Relaxed structures: Li5Cl4Br

One point defect at a time was put into Li5Cl4Br: Br-on-Cl antisite (site 1 of 2); Br-on-Cl antisite (site 2 of 2); Li vacancy (next to 6 Cl). The perfect cell has 50 atoms. Its lattice was held, and the atoms relaxed.

A neutral Br-on-Cl antisite (site 1 of 2) in Li5Cl4Br (I4/mmm), 50-atom cell, relaxed in PBEsol:
{"group": "I4", "cell": {"a": 8.143, "c": 25.654}, "sites": [["Br", "2a", 0, 0, 0.0999], ["Br", "2a", 0, 0, 0.7022], ["Br", "8c", 0.1004, 0.6989, 0.5994], ["Cl", "2a", 0, 0, 0.3017], ["Cl", "2a", 0, 0, 0.4968], ["Cl", "2a", 0, 0, 0.8992], ["Cl", "8c", 0.0984, 0.701, 0.2031], ["Cl", "8c", 0.1003, 0.7002, 0.3989], ["Cl", "8c", 0.1003, 0.7002, 0.9969], ["Cl", "8c", 0.1006, 0.6985, 0.8021], ["Li", "2a", 0, 0, 0.2052], ["Li", "2a", 0, 0, 0.3992], ["Li", "2a", 0, 0, 0.5954], ["Li", "2a", 0, 0, 0.8035], ["Li", "2a", 0, 0, 0.9953], ["Li", "8c", 0.1004, 0.699, 0.8996], ["Li", "8c", 0.1005, 0.6987, 0.495], ["Li", "8c", 0.1006, 0.7, 0.0992], ["Li", "8c", 0.1007, 0.7001, 0.301], ["Li", "8c", 0.1034, 0.6912, 0.7052]]}

A neutral Br-on-Cl antisite (site 2 of 2) in Li5Cl4Br (I4/mmm), 50-atom cell, relaxed in PBEsol:
{"group": "I4", "cell": {"a": 8.143, "c": 25.654}, "sites": [["Br", "2a", 0, 0, 0.6993], ["Br", "2a", 0, 0, 0.9015], ["Br", "8c", 0.1004, 0.7001, 0.1998], ["Cl", "2a", 0, 0, 0.0977], ["Cl", "2a", 0, 0, 0.3027], ["Cl", "2a", 0, 0, 0.4987], ["Cl", "8c", 0.0985, 0.701, 0.4013], ["Cl", "8c", 0.1003, 0.7002, 0.5973], ["Cl", "8c", 0.1007, 0.6984, 0.8022], ["Cl", "8c", 0.1007, 0.6983, 0.9993], ["Li", "2a", 0, 0, 0.0028], ["Li", "2a", 0, 0, 0.2007], ["Li", "2a", 0, 0, 0.4005], ["Li", "2a", 0, 0, 0.5947], ["Li", "2a", 0, 0, 0.8014], ["Li", "8c", 0.1002, 0.6992, 0.6999], ["Li", "8c", 0.1004, 0.6988, 0.0953], ["Li", "8c", 0.1006, 0.6999, 0.4999], ["Li", "8c", 0.1007, 0.7, 0.3045], ["Li", "8c", 0.1033, 0.6915, 0.9005]]}

A neutral Li vacancy (next to 6 Cl) in Li5Cl4Br (I4/mmm), 50-atom cell, spin-polarized, relaxed in PBEsol:
{"group": "I4", "cell": {"a": 8.143, "c": 25.654}, "sites": [["Br", "2a", 0, 0, 0.0999], ["Br", "8c", 0.1002, 0.6993, 0.5995], ["Cl", "2a", 0, 0, 0.3011], ["Cl", "2a", 0, 0, 0.498], ["Cl", "2a", 0, 0, 0.6981], ["Cl", "2a", 0, 0, 0.9013], ["Cl", "8c", 0.1004, 0.6991, 0.9984], ["Cl", "8c", 0.1016, 0.7003, 0.3994], ["Cl", "8c", 0.102, 0.7001, 0.201], ["Cl", "8c", 0.1055, 0.6884, 0.8012], ["Li", "2a", 0, 0, 0.2069], ["Li", "2a", 0, 0, 0.3983], ["Li", "2a", 0, 0, 0.6022], ["Li", "2a", 0, 0, 0.9937], ["Li", "8c", 0.0969, 0.708, 0.7084], ["Li", "8c", 0.0973, 0.7083, 0.8966], ["Li", "8c", 0.0996, 0.6997, 0.4936], ["Li", "8c", 0.1004, 0.7, 0.1009], ["Li", "8c", 0.1049, 0.695, 0.301]]}
